Relaxed structures: MgZnGe2O6

In MgZnGe2O6, one Ge atom in 8 (site 1 of 2) was replaced by Al or In. All runs used one cell of 40 atoms, in which the atoms and the lattice relaxed.

MgZnGe2O6 (R3), relaxed in LDA (GPAW):
{"group": "R3", "cell": {"a": 4.926, "c": 13.65}, "sites": [["Ge", "3a", 0, 0, 0.1555], ["Ge", "3a", 0, 0, 0.846], ["Mg", "3a", 0, 0, 0.6412], ["O", "9b", 0.0178, 0.3784, 0.4205], ["O", "9b", 0.0393, 0.688, 0.9093], ["Zn", "3a", 0, 0, 0.3679]]}

Al substituting for Ge (site 1 of 2) in MgZnGe2O6 (R3), 1 in 8, spin-polarized, relaxed in LDA (GPAW):
{"group": "R3", "cell": {"a": 9.843, "c": 13.594}, "sites": [["Al", "3a", 0, 0, 0.846], ["Ge", "3a", 0, 0, 0.1538], ["Ge", "9b", 0.1671, 0.3346, 0.1782], ["Ge", "9b", 0.1683, 0.3373, 0.4867], ["Mg", "3a", 0, 0, 0.3595], ["Mg", "9b", 0.1671, 0.3344, 0.6913], ["O", "9b", 0.0087, 0.8226, 0.5792], ["O", "9b", 0.0087, 0.3217, 0.5789], ["O", "9b", 0.0132, 0.8553, 0.2461], ["O", "9b", 0.0201, 0.6758, 0.0904], ["O", "9b", 0.0205, 0.176, 0.0903], ["O", "9b", 0.1551, 0.48, 0.0903], ["O", "9b", 0.1561, 0.008, 0.7565], ["O", "9b", 0.1772, 0.153, 0.9129], ["Zn", "3a", 0, 0, 0.6414], ["Zn", "9b", 0.0027, 0.5034, 0.6323]]}

In substituting for Ge (site 1 of 2) in MgZnGe2O6 (R3), 1 in 8, spin-polarized, relaxed in LDA (GPAW):
{"group": "R3", "cell": {"a": 9.955, "c": 13.651}, "sites": [["Ge", "3a", 0, 0, 0.1531], ["Ge", "9b", 0.0002, 0.4993, 0.8442], ["Ge", "9b", 0.0051, 0.5033, 0.1529], ["In", "3a", 0, 0, 0.8557], ["Mg", "3a", 0, 0, 0.3588], ["Mg", "9b", 0.0011, 0.5009, 0.3604], ["O", "9b", 0.0058, 0.8248, 0.5781], ["O", "9b", 0.0091, 0.3217, 0.577], ["O", "9b", 0.0166, 0.8589, 0.2457], ["O", "9b", 0.0198, 0.1749, 0.0899], ["O", "9b", 0.0223, 0.6773, 0.0912], ["O", "9b", 0.1585, 0.4805, 0.0895], ["O", "9b", 0.16, 0.6928, 0.584], ["O", "9b", 0.1702, 0.0182, 0.7517], ["Zn", "3a", 0, 0, 0.6402], ["Zn", "9b", 0.1698, 0.3401, 0.9662]]}
